Relaxed structures: Hf2IrRhCo2Ga2

In Hf2IrRhCo2Ga2, every Co atom was replaced by Mn, Fe or Pd. Each began in the structure of Hf2IrRhCo2Ga2, and the atoms and the lattice relaxed within its symmetry.

Hf2IrRhCo2Ga2 (P-4m2), spin-polarized, relaxed in PBEsol (GPAW):
{"group": "P-4m2", "cell": {"a": 4.336, "c": 6.161}, "sites": [["Co", "1a", 0, 0, 0], ["Co", "1c", 0.5, 0.5, 0.5], ["Ga", "2g", 0, 0.5, 0.7483], ["Hf", "2g", 0, 0.5, 0.2513], ["Ir", "1b", 0.5, 0.5, 0], ["Rh", "1d", 0, 0, 0.5]]}

Hf2IrRhCo2Ga2 (P-4m2), spin-polarized, relaxed in BEEF-vdW (VASP):
{"group": "P-4m2", "cell": {"a": 4.394, "c": 6.23}, "sites": [["Co", "1a", 0, 0, 0], ["Co", "1c", 0.5, 0.5, 0.5], ["Ga", "2g", 0, 0.5, 0.7482], ["Hf", "2g", 0, 0.5, 0.2507], ["Ir", "1b", 0.5, 0.5, 0], ["Rh", "1d", 0, 0, 0.5]]}

Hf2IrRhMn2Ga2 (P-4m2), spin-polarized, relaxed in PBEsol (GPAW):
{"group": "P-4m2", "cell": {"a": 4.353, "c": 6.153}, "sites": [["Ga", "2g", 0, 0.5, 0.7498], ["Hf", "2g", 0, 0.5, 0.2497], ["Ir", "1b", 0.5, 0.5, 0], ["Mn", "1a", 0, 0, 0], ["Mn", "1c", 0.5, 0.5, 0.5], ["Rh", "1d", 0, 0, 0.5]]}

Hf2IrRhFe2Ga2 (P-4m2), relaxed in PBEsol (GPAW):
{"group": "P-4m2", "cell": {"a": 4.327, "c": 6.119}, "sites": [["Fe", "1a", 0, 0, 0], ["Fe", "1c", 0.5, 0.5, 0.5], ["Ga", "2g", 0, 0.5, 0.7487], ["Hf", "2g", 0, 0.5, 0.2515], ["Ir", "1b", 0.5, 0.5, 0], ["Rh", "1d", 0, 0, 0.5]]}

Hf2IrRhPd2Ga2 (P-4m2), relaxed in PBEsol (GPAW):
{"group": "P-4m2", "cell": {"a": 4.389, "c": 6.523}, "sites": [["Ga", "2g", 0, 0.5, 0.748], ["Hf", "2g", 0, 0.5, 0.2493], ["Ir", "1b", 0.5, 0.5, 0], ["Pd", "1a", 0, 0, 0], ["Pd", "1c", 0.5, 0.5, 0.5], ["Rh", "1d", 0, 0, 0.5]]}

Hf2IrRhPd2Ga2 (P-4m2), held on the lattice of Hf2IrRhCo2Ga2, relaxed in r2SCAN (VASP):
{"group": "P-4m2", "cell": {"a": 4.358, "c": 6.182}, "sites": [["Ga", "2g", 0, 0.5, 0.7487], ["Hf", "2g", 0, 0.5, 0.251], ["Ir", "1b", 0.5, 0.5, 0], ["Pd", "1a", 0, 0, 0], ["Pd", "1c", 0.5, 0.5, 0.5], ["Rh", "1d", 0, 0, 0.5]]}

Hf2IrRhPd2Ga2 (P-4m2), held on the lattice of Hf2IrRhCo2Ga2, relaxed in PBEsol (GPAW):
{"group": "P-4m2", "cell": {"a": 4.336, "c": 6.161}, "sites": [["Ga", "2g", 0, 0.5, 0.7482], ["Hf", "2g", 0, 0.5, 0.2508], ["Ir", "1b", 0.5, 0.5, 0], ["Pd", "1a", 0, 0, 0], ["Pd", "1c", 0.5, 0.5, 0.5], ["Rh", "1d", 0, 0, 0.5]]}
